Trigonal NaBa2AgBr6 from first principles

NaBa2AgBr6 was built from NaCa2AgBr6 (R3) by replacing Ca by Ba.

r2SCAN: meta-GGA DFT (our DFT code), gave the structure
HSE06: hybrid DFT (VASP), at the r2SCAN geometry
PBEsol: plane-wave DFT (our DFT code), relaxed for itself
PET-OMat-S: machine-learned potential, relaxed for itself

Computing times, on virtual CPUs of a shared Intel Xeon server
Method | k-points | One run
r2SCAN (our DFT code) | 4×4×4 | 2.8 min on 1 CPU
PBEsol (our DFT code) | 4×4×4 | 2.6 min on 1 CPU
r2SCAN+D3(BJ)-ATM (our DFT code) | 4×4×4 | 2 min on 1 CPU
TASK (GPAW) | 4×4×4 | not given
HSE06 (VASP) | 2×2×2 | not given
PET-OMat-S | n/a | under 1 s on 1 CPU
One run is the wall time to compute the 10-atom cell from scratch, at fixed geometry with those k-points, plus any analysis of its bands, orbitals and charges, which differs between methods.

The formation energy's elemental references include the Br2 molecule.

The crystal is trigonal, R3 (No. 146, hexagonal axes), with a = 7.784 Å, c = 19.912 Å. Its sites are Na 3a (0, 0, 0.0028); Ba 3a (0, 0, 0.2125), 3a (0, 0, 0.7116); Br 9b (0.0546, 0.3245, 0.0962), 9b (0.0138, 0.6147, 0.2617); Ag 3a (0, 0, 0.5030). Ba has 6 Br at 3.21 to 3.29 Å; Na has 6 Br at 2.89 to 2.99 Å; Ag has 6 Br at 2.86 to 2.95 Å.

Property | r2SCAN | HSE06 | PBEsol | PET-OMat-S
Band gap (eV) | 3.64 | 4.38 | 2.92 | n/a
Formation energy (eV/atom) | −2.027 | n/a | −1.789 | −1.805
Volume per atom (Å³) | 34.83 | n/a | 33.47 | 36.53
Mean static permittivity | 7.1 | n/a | 7.6 | n/a
Bulk modulus (GPa) | n/a | n/a | 18 | 16
Harmonic-mean electron mass (m_e) | 0.382 | n/a | 0.348 | n/a
Mean electronic permittivity | 3.13 | n/a | 3.48 | n/a
Shear modulus (GPa) | n/a | n/a | 5 | 4

In r2SCAN the gap is direct; the valence edge is mainly Br p and Ag d. TASK in the program GPAW disagrees on the harmonic-mean electron mass, giving 0.686 m_e.

At 0 K, r2SCAN finds no imaginary vibration at the zone centre.